Relaxed structures: AlB2P3

The amount of Si in AlB2P3 was varied, by putting it in place of one B atom (site 4 of 4) in cells of 36 and 12 atoms. In each cell the atoms and the lattice relaxed.

Si substituting for B (site 4 of 4) in AlB2P3 (P3m1), 8.33% Si, relaxed in r2SCAN (VASP):
{"group": "P31m", "cell": {"a": 5.917, "c": 17.482}, "sites": [["Al", "3c", 0, 0.3379, 0.5084], ["Al", "3c", 0, 0.3479, 0.1541], ["B", "1a", 0, 0, 0.6803], ["B", "1a", 0, 0, 0.9836], ["B", "2b", "1/3", "2/3", 0.3327], ["B", "2b", "1/3", "2/3", 0.6822], ["B", "2b", "1/3", "2/3", 0.9817], ["B", "3c", 0, 0.3326, 0.8316], ["P", "1a", 0, 0, 0.2044], ["P", "1a", 0, 0, 0.5657], ["P", "1a", 0, 0, 0.8689], ["P", "2b", "1/3", "2/3", 0.2196], ["P", "2b", "1/3", "2/3", 0.5693], ["P", "2b", "1/3", "2/3", 0.8679], ["P", "3c", 0, 0.3326, 0.7177], ["P", "3c", 0, 0.3364, 0.0186], ["P", "3c", 0, 0.3659, 0.3728], ["Si", "1a", 0, 0, 0.3309]]}

Si substituting for B (site 4 of 4) in AlB2P3 (P3m1), 8.33% Si, relaxed in PBEsol (VASP):
{"group": "P31m", "cell": {"a": 5.883, "c": 17.491}, "sites": [["Al", "3c", 0, 0.3376, 0.5083], ["Al", "3c", 0, 0.3512, 0.1529], ["B", "1a", 0, 0, 0.6813], ["B", "1a", 0, 0, 0.9833], ["B", "2b", "1/3", "2/3", 0.333], ["B", "2b", "1/3", "2/3", 0.6833], ["B", "2b", "1/3", "2/3", 0.981], ["B", "3c", 0, 0.3325, 0.8318], ["P", "1a", 0, 0, 0.2028], ["P", "1a", 0, 0, 0.5675], ["P", "1a", 0, 0, 0.8688], ["P", "2b", "1/3", "2/3", 0.2209], ["P", "2b", "1/3", "2/3", 0.571], ["P", "2b", "1/3", "2/3", 0.8675], ["P", "3c", 0, 0.3325, 0.7181], ["P", "3c", 0, 0.3367, 0.0173], ["P", "3c", 0, 0.3672, 0.3728], ["Si", "1a", 0, 0, 0.3296]]}

Si substituting for B (site 4 of 4) in AlB2P3 (P3m1), 8.33% Si, relaxed in HSE06 (VASP):
{"group": "P31m", "cell": {"a": 5.903, "c": 17.425}, "sites": [["Al", "3c", 0, 0.3387, 0.5083], ["Al", "3c", 0, 0.3472, 0.154], ["B", "1a", 0, 0, 0.6805], ["B", "1a", 0, 0, 0.9835], ["B", "2b", "1/3", "2/3", 0.3327], ["B", "2b", "1/3", "2/3", 0.6828], ["B", "2b", "1/3", "2/3", 0.9815], ["B", "3c", 0, 0.3324, 0.8318], ["P", "1a", 0, 0, 0.2048], ["P", "1a", 0, 0, 0.5657], ["P", "1a", 0, 0, 0.8687], ["P", "2b", "1/3", "2/3", 0.2195], ["P", "2b", "1/3", "2/3", 0.5699], ["P", "2b", "1/3", "2/3", 0.8676], ["P", "3c", 0, 0.3326, 0.7177], ["P", "3c", 0, 0.3364, 0.0179], ["P", "3c", 0, 0.3695, 0.3724], ["Si", "1a", 0, 0, 0.3326]]}

Si substituting for B (site 4 of 4) in AlB2P3 (P3m1), 25% Si, relaxed in r2SCAN (VASP):
12
Lattice="-3.4429 0 0 1.7214 2.9816 0 0 0 -17.9578" pbc="T T T"
B -1.721 0.994 -17.564
P -1.721 0.994 -15.569
B 0 0 -14.926
P 0 0 -12.934
B -1.721 0.994 -12.303
P -1.721 0.994 -10.317
Al 0 0 -9.282
P 0 0 -6.926
Si -1.721 0.994 -5.883
P -1.721 0.994 -3.683
Al 0 0 -2.61
P 0 0 -0.239

Si substituting for B (site 4 of 4) in AlB2P3 (P3m1), 25% Si, relaxed in PBEsol (VASP):
12
Lattice="-3.4202 0 0 1.7101 2.962 0 0 0 -18.001" pbc="T T T"
B -1.71 0.987 -17.591
P -1.71 0.987 -15.598
B 0 0 -14.966
P 0 0 -12.977
B -1.71 0.987 -12.358
P -1.71 0.987 -10.381
Al 0 0 -9.309
P 0 0 -6.957
Si -1.71 0.987 -5.888
P -1.71 0.987 -3.689
Al 0 0 -2.585
P 0 0 -0.209

Si substituting for B (site 4 of 4) in AlB2P3 (P3m1), 25% Si, relaxed in HSE06 (VASP):
12
Lattice="-3.4297 0 0 1.7148 2.9702 0 0 0 -17.9376" pbc="T T T"
B -1.715 0.99 -17.538
P -1.715 0.99 -15.547
B 0 0 -14.912
P 0 0 -12.923
B -1.715 0.99 -12.3
P -1.715 0.99 -10.319
Al 0 0 -9.276
P 0 0 -6.919
Si -1.715 0.99 -5.876
P -1.715 0.99 -3.678
Al 0 0 -2.597
P 0 0 -0.225
